Relaxed structures: TiAgAl2

Films of TiAgAl2 with (100) faces were cut to different thicknesses. Each has the bulk's composition, and bare surfaces. The in-plane lattice was held at the bulk's, and all atoms relaxed.

TiAgAl2 (I-4m2), relaxed in PBEsol+SOC (our DFT code):
{"group": "I-4m2", "cell": {"a": 3.886, "c": 8.451}, "sites": [["Ag", "2d", 0, 0.5, 0.75], ["Al", "2b", 0, 0, 0.5], ["Al", "2c", 0, 0.5, 0.25], ["Ti", "2a", 0, 0, 0]]}

TiAgAl2 (I-4m2), relaxed in r2SCAN+SOC (our DFT code):
{"group": "I-4m2", "cell": {"a": 3.903, "c": 8.5}, "sites": [["Ag", "2d", 0, 0.5, 0.75], ["Al", "2b", 0, 0, 0.5], ["Al", "2c", 0, 0.5, 0.25], ["Ti", "2a", 0, 0, 0]]}

The (100) surface of TiAgAl2 (I-4m2), 3.9 Å film, relaxed in r2SCAN (our DFT code):
8
Lattice="8.5037 0 0 0 3.9036 0 0 0 14.9434" pbc="T T F"
Ag 2.05 0 6.423
Ti 4.389 1.952 6.371
Al 6.449 0 6.609
Al 8.371 1.952 6.777
Al 4.119 0 8.166
Al 2.197 1.952 8.335
Ag 6.302 1.952 8.52
Ti 0.138 0 8.573

The (100) surface of TiAgAl2 (I-4m2), 3.9 Å film, relaxed in PBEsol (VASP):
8
Lattice="8.4515 0 0 0 3.8868 0 0 0 14.9434" pbc="T T F"
Ti 4.247 1.943 6.41
Al 6.373 0 6.477
Ag 2.063 0 6.57
Al 8.447 1.943 6.727
Al 4.221 0 8.217
Ag 6.288 1.943 8.374
Ti 0.021 0 8.533
Al 2.147 1.943 8.467

The (100) surface of TiAgAl2 (I-4m2), 3.9 Å film, relaxed in PBEsol+SOC (our DFT code):
8
Lattice="8.4522 0 0 0 3.8862 0 0 0 14.9434" pbc="T T F"
Ti 4.233 1.943 6.415
Al 6.367 0 6.464
Ag 2.068 0 6.589
Al 0.01 1.943 6.724
Al 4.236 0 8.219
Ag 6.294 1.943 8.355
Ti 0.007 0 8.529
Al 2.141 1.943 8.48

The (100) surface of TiAgAl2 (I-4m2), 3.9 Å film, relaxed in r2SCAN+SOC (our DFT code):
8
Lattice="8.5006 0 0 0 3.903 0 0 0 14.9434" pbc="T T F"
Ag 2.05 0 6.429
Ti 4.381 1.951 6.369
Al 6.446 0 6.607
Al 8.375 1.951 6.775
Al 4.125 0 8.168
Al 2.196 1.951 8.337
Ag 6.3 1.951 8.514
Ti 0.13 0 8.574

The (100) surface of TiAgAl2 (I-4m2), 5.8 Å film, relaxed in r2SCAN (our DFT code):
12
Lattice="8.5037 0 0 0 3.9036 0 0 0 16.8868" pbc="T T F"
Ag 2.036 0 6.516
Al 6.375 0 6.513
Ti 4.293 1.952 6.601
Al 8.498 1.952 6.574
Al 4.275 0 8.443
Ti 8.486 0 8.443
Al 2.186 1.952 8.443
Ag 6.427 1.952 8.443
Ti 4.293 1.952 10.286
Al 8.498 1.952 10.312
Ag 2.036 0 10.371
Al 6.375 0 10.373

The (100) surface of TiAgAl2 (I-4m2), 5.8 Å film, relaxed in PBEsol (VASP):
12
Lattice="8.4515 0 0 0 3.8868 0 0 0 16.8868" pbc="T T F"
Ag 2.025 0 6.521
Al 6.328 0 6.523
Al 0.014 1.943 6.568
Ti 4.255 1.943 6.612
Al 4.24 0 8.443
Ti 8.441 0 8.443
Al 2.166 1.943 8.443
Ag 6.393 1.943 8.443
Al 0.014 1.943 10.319
Ti 4.255 1.943 10.274
Ag 2.025 0 10.366
Al 6.328 0 10.363

The (100) surface of TiAgAl2 (I-4m2), 5.8 Å film, relaxed in PBEsol+SOC (our DFT code):
12
Lattice="8.4522 0 0 0 3.8862 0 0 0 16.8868" pbc="T T F"
Ag 2.025 0 6.523
Al 6.327 0 6.526
Al 0.018 1.943 6.569
Ti 4.254 1.943 6.613
Al 4.24 0 8.443
Ti 8.441 0 8.443
Al 2.166 1.943 8.443
Ag 6.394 1.943 8.443
Al 0.018 1.943 10.317
Ti 4.254 1.943 10.274
Ag 2.025 0 10.364
Al 6.327 0 10.361

The (100) surface of TiAgAl2 (I-4m2), 5.8 Å film, relaxed in r2SCAN+SOC (our DFT code):
12
Lattice="8.5006 0 0 0 3.903 0 0 0 16.8868" pbc="T T F"
Ag 2.037 0 6.516
Al 6.371 0 6.514
Ti 4.289 1.951 6.598
Al 8.498 1.951 6.573
Al 4.272 0 8.443
Ti 8.485 0 8.443
Al 2.184 1.951 8.443
Ag 6.426 1.951 8.443
Ti 4.289 1.951 10.289
Al 8.498 1.951 10.313
Ag 2.037 0 10.371
Al 6.371 0 10.373

The (100) surface of TiAgAl2 (I-4m2), 7.8 Å film, relaxed in r2SCAN (our DFT code):
16
Lattice="8.5037 0 0 0 3.9036 0 0 0 18.8302" pbc="T T F"
Ag 2.009 0 6.471
Al 6.419 0 6.475
Ti 4.365 1.952 6.509
Al 8.418 1.952 6.624
Al 2.138 1.952 8.34
Al 4.286 0 8.355
Ag 6.402 1.952 8.5
Ti 8.481 0 8.586
Ti 4.229 1.952 10.244
Ag 2.15 0 10.33
Al 6.39 0 10.491
Al 0.034 1.952 10.476
Al 4.166 0 12.206
Ti 0.113 0 12.321
Al 2.168 1.952 12.355
Ag 6.261 1.952 12.359

The (100) surface of TiAgAl2 (I-4m2), 7.8 Å film, relaxed in PBEsol (VASP):
16
Lattice="8.4515 0 0 0 3.8868 0 0 0 18.8302" pbc="T T F"
Ag 2.002 0 6.5
Al 6.327 0 6.502
Ti 4.23 1.943 6.516
Al 0.029 1.943 6.61
Al 4.232 0 8.373
Al 2.133 1.943 8.447
Ag 6.381 1.943 8.414
Ti 0.022 0 8.583
Ti 4.248 1.943 10.247
Ag 2.155 0 10.417
Al 6.358 0 10.384
Al 0.006 1.943 10.457
Al 4.255 0 12.22
Ti 0.004 0 12.314
Al 2.101 1.943 12.328
Ag 6.228 1.943 12.33

The (100) surface of TiAgAl2 (I-4m2), 7.8 Å film, relaxed in PBEsol+SOC (our DFT code):
16
Lattice="8.4522 0 0 0 3.8862 0 0 0 18.8302" pbc="T T F"
Ag 2.004 0 6.505
Al 6.319 0 6.506
Ti 4.218 1.943 6.519
Al 0.043 1.943 6.612
Al 4.229 0 8.375
Ag 6.384 1.943 8.406
Al 2.134 1.943 8.457
Ti 0.026 0 8.583
Ti 4.252 1.943 10.247
Ag 2.158 0 10.425
Al 6.36 0 10.373
Al 0.003 1.943 10.455
Al 4.269 0 12.218
Ti 8.444 0 12.311
Al 2.093 1.943 12.324
Ag 6.23 1.943 12.325

The (100) surface of TiAgAl2 (I-4m2), 7.8 Å film, relaxed in r2SCAN+SOC (our DFT code):
16
Lattice="8.5006 0 0 0 3.903 0 0 0 18.8302" pbc="T T F"
Ag 2.008 0 6.473
Al 6.415 0 6.478
Ti 4.353 1.951 6.505
Al 8.425 1.951 6.623
Al 2.138 1.951 8.346
Al 4.281 0 8.354
Ag 6.4 1.951 8.493
Ti 8.481 0 8.588
Ti 4.231 1.951 10.243
Ag 2.15 0 10.338
Al 6.388 0 10.484
Al 0.031 1.951 10.476
Al 4.175 0 12.207
Ti 0.103 0 12.325
Al 2.165 1.951 12.352
Ag 6.259 1.951 12.358

The (100) surface of TiAgAl2 (I-4m2), 9.7 Å film, relaxed in r2SCAN (our DFT code):
20
Lattice="8.5037 0 0 0 3.9036 0 0 0 20.7736" pbc="T T F"
Ag 2.028 0 6.471
Al 6.367 0 6.481
Ti 4.315 1.952 6.548
Al 8.426 1.952 6.56
Al 4.274 0 8.435
Al 2.165 1.952 8.39
Ti 0.014 0 8.478
Ag 6.429 1.952 8.466
Ag 2.105 0 10.387
Al 6.365 0 10.387
Al 0.032 1.952 10.387
Ti 4.248 1.952 10.387
Ti 0.014 0 12.296
Al 4.274 0 12.339
Ag 6.429 1.952 12.307
Al 2.165 1.952 12.383
Ti 4.315 1.952 14.226
Al 8.426 1.952 14.213
Ag 2.028 0 14.302
Al 6.367 0 14.293

The (100) surface of TiAgAl2 (I-4m2), 9.7 Å film, relaxed in PBEsol (VASP):
20
Lattice="8.4515 0 0 0 3.8868 0 0 0 20.7736" pbc="T T F"
Ag 2.018 0 6.509
Al 6.295 0 6.491
Ti 4.236 1.943 6.56
Al 8.45 1.943 6.56
Al 4.246 0 8.445
Ag 6.388 1.943 8.435
Ti 0.008 0 8.483
Al 2.145 1.943 8.45
Ag 2.107 0 10.387
Al 6.344 0 10.387
Al 0.012 1.943 10.387
Ti 4.253 1.943 10.387
Ti 0.008 0 12.291
Al 4.246 0 12.329
Al 2.145 1.943 12.323
Ag 6.388 1.943 12.339
Ti 4.236 1.943 14.213
Al 8.45 1.943 14.214
Ag 2.018 0 14.264
Al 6.295 0 14.283

The (100) surface of TiAgAl2 (I-4m2), 9.7 Å film, relaxed in PBEsol+SOC (our DFT code):
20
Lattice="8.4522 0 0 0 3.8862 0 0 0 20.7736" pbc="T T F"
Ag 2.02 0 6.516
Al 6.294 0 6.494
Al 0.007 1.943 6.564
Ti 4.233 1.943 6.562
Al 4.245 0 8.447
Ag 6.389 1.943 8.432
Ti 0.006 0 8.485
Al 2.145 1.943 8.455
Ag 2.107 0 10.387
Al 6.343 0 10.387
Al 0.009 1.943 10.387
Ti 4.255 1.943 10.387
Ti 0.006 0 12.288
Al 4.245 0 12.327
Al 2.145 1.943 12.318
Ag 6.389 1.943 12.341
Al 0.007 1.943 14.21
Ti 4.233 1.943 14.211
Ag 2.02 0 14.257
Al 6.294 0 14.279

The (100) surface of TiAgAl2 (I-4m2), 9.7 Å film, relaxed in r2SCAN+SOC (our DFT code):
20
Lattice="8.5006 0 0 0 3.903 0 0 0 20.7736" pbc="T T F"
Ag 2.028 0 6.474
Al 6.365 0 6.481
Ti 4.308 1.951 6.542
Al 8.431 1.951 6.562
Al 4.272 0 8.432
Al 2.163 1.951 8.395
Ti 0.012 0 8.482
Ag 6.423 1.951 8.462
Ag 2.11 0 10.387
Al 6.363 0 10.387
Al 0.029 1.951 10.387
Ti 4.25 1.951 10.387
Ti 0.012 0 12.292
Al 4.272 0 12.341
Ag 6.423 1.951 12.312
Al 2.163 1.951 12.379
Ti 4.308 1.951 14.232
Al 8.431 1.951 14.211
Ag 2.028 0 14.299
Al 6.365 0 14.293
